Crystal record: YGaGe (P63/mmc)

This crystal was built from YSi2 (P6/mmm) by making a 3 + 3 superlattice of Si and Ge (0001) planes, then rearranging the Ge and Si atoms into a pattern of space group P63/mmc, then replacing Si by Ga.

Structure relaxed by r2SCAN in our DFT code. Relaxed separately: the hybrid HSE06 (our DFT code), PBEsol (our DFT code) and the machine-learned potential PET-OMAD-S.

Computing times, on virtual CPUs of a shared AMD EPYC server
Method | k-points | One run
r2SCAN (our DFT code) | 10×10×5 | 40 s on 1 CPU
r2SCAN (VASP) | 10×10×5 | not given
PBEsol (our DFT code) | 10×10×5 | 27 s on 1 CPU
r2SCAN+SOC (our DFT code) | 10×10×5 | 2 min on 1 CPU
OFR2 (VASP) | 10×10×5 | not given
sX-LDA (VASP) | 8×8×4 | not given
HSE06 (our DFT code) | 8×8×4 | 96 s on 4 CPUs
PET-OMAD-S | n/a | under 1 s on 1 CPU
One run is the wall time to compute the 6-atom cell from scratch, at fixed geometry with those k-points, plus any analysis of its bands, orbitals and charges, which differs between methods. sX-LDA (VASP) takes its exact exchange from every second k-point along each axis.

A machine-learned potential finds that this structure, once disturbed, distorts and gains at least 51 meV per atom. HSE06 tends to make a metal's bands too wide and its moments too large, so a GGA is often nearer to measurement. The density of states is a broadened average over interpolated bands, and can be 20% or more from the value at the Fermi level itself.

The crystal is hexagonal (P63/mmc). Its primitive cell in extended XYZ format, in Å:
6
Lattice="4.1874 0 0 -2.0937 3.6264 0 0 0 8.1089" pbc="T T T"
Ge 0 2.418 1.957
Ge 2.094 1.209 6.012
Ga 0 2.418 6.012
Ga 2.094 1.209 1.957
Y 0 0 8.039
Y 0 0 3.984

Property | r2SCAN | HSE06 | PBEsol | PET-OMAD-S
Formation energy (eV/atom) | −0.693 | −0.685 | −0.680 | −0.667
Volume per atom (Å³) | 20.52 | 20.46 | 19.94 | 20.23
Bulk modulus (GPa) | n/a | n/a | 80 | 75
Density of states at E_F (states/eV per atom) | 0.28 | 0.19 | 0.28 | n/a
Shear modulus (GPa) | n/a | n/a | 35 | 26
Debye temperature from elasticity (K) | n/a | n/a | 289 | 247
Highest phonon at Γ (cm⁻¹) | n/a | 271 | 269 | 269

It has no band gap in r2SCAN. It has none in sX-LDA or HSE06 either.

At 0 K, PBEsol finds it unstable, with imaginary vibration at the zone centre (down to 59i cm⁻¹).